Relaxed structures: BaPdF5

Biaxial strain was applied to BaPdF5 in the (001) plane. Positive strain is tensile. Indices refer to the conventional cell of the ordered crystal (Immm). The atoms and the rest of the lattice relaxed, so that the only stress is the imposed one.

BaPdF5 (Immm), unstable to distortion according to a learned potential, relaxed in PBEsol (Quantum ESPRESSO):
{"group": "Immm", "cell": {"a": 4.383, "b": 6.721, "c": 8.907}, "sites": [["Ba", "2a", 0, 0, 0], ["F", "2d", 0, 0.5, 0], ["F", "4h", 0, 0.2924, 0.5], ["F", "4i", 0, 0, 0.2824], ["Pd", "2c", 0, 0, 0.5]]}

BaPdF5 (Immm), -0.5% biaxial strain in the (001) plane, relaxed in r2SCAN (VASP):
{"group": "Immm", "cell": {"a": 4.368, "b": 6.681, "c": 8.939}, "sites": [["Ba", "2a", 0, 0, 0], ["F", "2d", 0, 0.5, 0], ["F", "4h", 0, 0.2933, 0.5], ["F", "4i", 0, 0, 0.2833], ["Pd", "2c", 0, 0, 0.5]]}

BaPdF5 (Immm), -0.5% biaxial strain in the (001) plane, relaxed in PBEsol (Quantum ESPRESSO):
{"group": "Immm", "cell": {"a": 4.361, "b": 6.687, "c": 8.913}, "sites": [["Ba", "2a", 0, 0, 0], ["F", "2d", 0, 0.5, 0], ["F", "4h", 0, 0.2933, 0.5], ["F", "4i", 0, 0, 0.2825], ["Pd", "2c", 0, 0, 0.5]]}

BaPdF5 (Immm), +0.5% biaxial strain in the (001) plane, relaxed in r2SCAN (VASP):
{"group": "Immm", "cell": {"a": 4.412, "b": 6.748, "c": 8.926}, "sites": [["Ba", "2a", 0, 0, 0], ["F", "2d", 0, 0.5, 0], ["F", "4h", 0, 0.2915, 0.5], ["F", "4i", 0, 0, 0.2831], ["Pd", "2c", 0, 0, 0.5]]}

BaPdF5 (Immm), +0.5% biaxial strain in the (001) plane, relaxed in PBEsol (Quantum ESPRESSO):
{"group": "Immm", "cell": {"a": 4.405, "b": 6.755, "c": 8.901}, "sites": [["Ba", "2a", 0, 0, 0], ["F", "2d", 0, 0.5, 0], ["F", "4h", 0, 0.2915, 0.5], ["F", "4i", 0, 0, 0.2823], ["Pd", "2c", 0, 0, 0.5]]}

BaPdF5 (Immm), +1% biaxial strain in the (001) plane, relaxed in r2SCAN (VASP):
{"group": "Immm", "cell": {"a": 4.434, "b": 6.782, "c": 8.92}, "sites": [["Ba", "2a", 0, 0, 0], ["F", "2d", 0, 0.5, 0], ["F", "4h", 0, 0.2906, 0.5], ["F", "4i", 0, 0, 0.2829], ["Pd", "2c", 0, 0, 0.5]]}

BaPdF5 (Immm), +1% biaxial strain in the (001) plane, relaxed in PBEsol (Quantum ESPRESSO):
{"group": "Immm", "cell": {"a": 4.427, "b": 6.788, "c": 8.895}, "sites": [["Ba", "2a", 0, 0, 0], ["F", "2d", 0, 0.5, 0], ["F", "4h", 0, 0.2905, 0.5], ["F", "4i", 0, 0, 0.2822], ["Pd", "2c", 0, 0, 0.5]]}

BaPdF5 (Immm), +1% biaxial strain in the (001) plane, other dimensions held, relaxed in r2SCAN (VASP):
{"group": "Immm", "cell": {"a": 4.434, "b": 6.782, "c": 8.933}, "sites": [["Ba", "2a", 0, 0, 0], ["F", "2d", 0, 0.5, 0], ["F", "4h", 0, 0.2906, 0.5], ["F", "4i", 0, 0, 0.2831], ["Pd", "2c", 0, 0, 0.5]]}

BaPdF5 (Immm), +1% biaxial strain in the (001) plane, other dimensions held, relaxed in PBEsol (Quantum ESPRESSO):
{"group": "Immm", "cell": {"a": 4.427, "b": 6.788, "c": 8.908}, "sites": [["Ba", "2a", 0, 0, 0], ["F", "2d", 0, 0.5, 0], ["F", "4h", 0, 0.2906, 0.5], ["F", "4i", 0, 0, 0.2823], ["Pd", "2c", 0, 0, 0.5]]}
